Relaxed structures: SnPtS2Se2

A uniaxial stress strained a sheet of SnPtS2Se2 in its plane, at right angles to a shortest lattice vector. Positive strain is tensile. The atoms and the rest of the lattice relaxed, so that the only stress is the imposed one.

A sheet of SnPtS2Se2, relaxed in r2SCAN (VASP):
6
Lattice="6.3689 0 0 0 3.6897 0 0 0 15.9313" pbc="T T F"
S 1.978 0 6.518
S 5.445 1.845 6.633
Pt 0 0 7.92
Sn 3.191 1.845 7.852
Se 0.946 1.845 9.318
Se 4.363 0 9.419

A sheet of SnPtS2Se2, relaxed in rev-vdW-DF2 (CP2K):
6
Lattice="6.432 0 0 0 3.7186 0 0 0 15.9313" pbc="T T F"
S 1.971 0 6.493
S 5.52 1.859 6.621
Sn 3.222 1.859 7.85
Pt 0.001 0 7.917
Se 0.944 1.859 9.336
Se 4.422 0 9.442

A sheet of SnPtS2Se2, +0.5% uniaxial strain in its plane, at right angles to a shortest lattice vector, relaxed in r2SCAN (VASP):
6
Lattice="6.3998 0 0 0 3.686 0 0 0 15.9313" pbc="T T F"
S 1.983 0 6.522
S 5.469 1.843 6.635
Pt 0 0 7.92
Sn 3.206 1.843 7.852
Se 0.953 1.843 9.317
Se 4.389 0 9.414

A sheet of SnPtS2Se2, +0.5% uniaxial strain in its plane, at right angles to a shortest lattice vector, relaxed in PBEsol (GPAW):
6
Lattice="6.3705 0 0 0 3.6677 0 0 0 15.9313" pbc="T T F"
S 1.961 0 6.521
S 5.455 1.834 6.644
Pt 0 0 7.918
Sn 3.191 1.834 7.853
Se 0.941 1.834 9.31
Se 4.378 0 9.414

A sheet of SnPtS2Se2, +0.5% uniaxial strain in its plane, at right angles to a shortest lattice vector, relaxed in rev-vdW-DF2 (CP2K):
6
Lattice="6.4642 0 0 0 3.715 0 0 0 15.9313" pbc="T T F"
S 1.977 0 6.497
S 5.546 1.858 6.623
Pt 0.001 0 7.917
Sn 3.238 1.858 7.85
Se 0.951 1.858 9.334
Se 4.449 0 9.438

A sheet of SnPtS2Se2, +1% uniaxial strain in its plane, at right angles to a shortest lattice vector, relaxed in r2SCAN (VASP):
6
Lattice="6.4316 0 0 0 3.6823 0 0 0 15.9313" pbc="T T F"
S 1.989 0 6.526
S 5.494 1.841 6.636
Pt 0 0 7.92
Sn 3.221 1.841 7.853
Se 0.959 1.841 9.315
Se 4.416 0 9.41

A sheet of SnPtS2Se2, +1% uniaxial strain in its plane, at right angles to a shortest lattice vector, relaxed in PBEsol (GPAW):
6
Lattice="6.4022 0 0 0 3.6639 0 0 0 15.9313" pbc="T T F"
S 1.966 0 6.525
S 5.48 1.832 6.646
Pt 0 0 7.918
Sn 3.206 1.832 7.853
Se 0.949 1.832 9.308
Se 4.405 0 9.41

A sheet of SnPtS2Se2, +1% uniaxial strain in its plane, at right angles to a shortest lattice vector, relaxed in rev-vdW-DF2 (CP2K):
6
Lattice="6.4964 0 0 0 3.7114 0 0 0 15.9313" pbc="T T F"
S 1.982 0 6.501
S 5.571 1.856 6.625
Pt 0 0 7.917
Sn 3.253 1.856 7.851
Se 0.958 1.856 9.333
Se 4.477 0 9.433

A sheet of SnPtS2Se2, +2% uniaxial strain in its plane, at right angles to a shortest lattice vector, relaxed in r2SCAN (VASP):
6
Lattice="6.4953 0 0 0 3.6754 0 0 0 15.9313" pbc="T T F"
S 2.001 0 6.534
S 5.544 1.838 6.64
Pt 6.494 0 7.92
Sn 3.252 1.838 7.854
Se 0.973 1.838 9.312
Se 4.469 0 9.401

A sheet of SnPtS2Se2, +2% uniaxial strain in its plane, at right angles to a shortest lattice vector, relaxed in PBEsol (GPAW):
6
Lattice="6.4656 0 0 0 3.6567 0 0 0 15.9313" pbc="T T F"
S 1.978 0 6.533
S 5.529 1.828 6.65
Pt 0 0 7.917
Sn 3.237 1.828 7.854
Se 0.962 1.828 9.305
Se 4.458 0 9.401

A sheet of SnPtS2Se2, +2% uniaxial strain in its plane, at right angles to a shortest lattice vector, relaxed in rev-vdW-DF2 (CP2K):
6
Lattice="6.5607 0 0 0 3.7045 0 0 0 15.9313" pbc="T T F"
S 1.993 0 6.509
S 5.623 1.852 6.628
Pt 0 0 7.917
Sn 3.284 1.852 7.851
Se 0.971 1.852 9.33
Se 4.531 0 9.424

A sheet of SnPtS2Se2, +2% uniaxial strain in its plane, at right angles to a shortest lattice vector, other dimensions held, relaxed in r2SCAN (VASP):
6
Lattice="6.4953 0 0 0 3.69 0 0 0 15.9313" pbc="T T F"
S 2.003 0 6.536
S 5.547 1.845 6.643
Pt -0.001 0 7.92
Sn 3.253 1.845 7.854
Se 0.97 1.845 9.308
Se 4.467 0 9.398

A sheet of SnPtS2Se2, +2% uniaxial strain in its plane, at right angles to a shortest lattice vector, other dimensions held, relaxed in PBEsol (GPAW):
6
Lattice="6.4656 0 0 0 3.6717 0 0 0 15.9313" pbc="T T F"
S 1.98 0 6.536
S 5.532 1.836 6.653
Pt 0 0 7.917
Sn 3.237 1.836 7.854
Se 0.959 1.836 9.301
Se 4.456 0 9.398

A sheet of SnPtS2Se2, +2% uniaxial strain in its plane, at right angles to a shortest lattice vector, other dimensions held, relaxed in rev-vdW-DF2 (CP2K):
6
Lattice="6.5607 0 0 0 3.7186 0 0 0 15.9313" pbc="T T F"
S 1.995 0 6.511
S 5.626 1.859 6.631
Pt 0 0 7.917
Sn 3.284 1.859 7.852
Se 0.967 1.859 9.326
Se 4.529 0 9.422
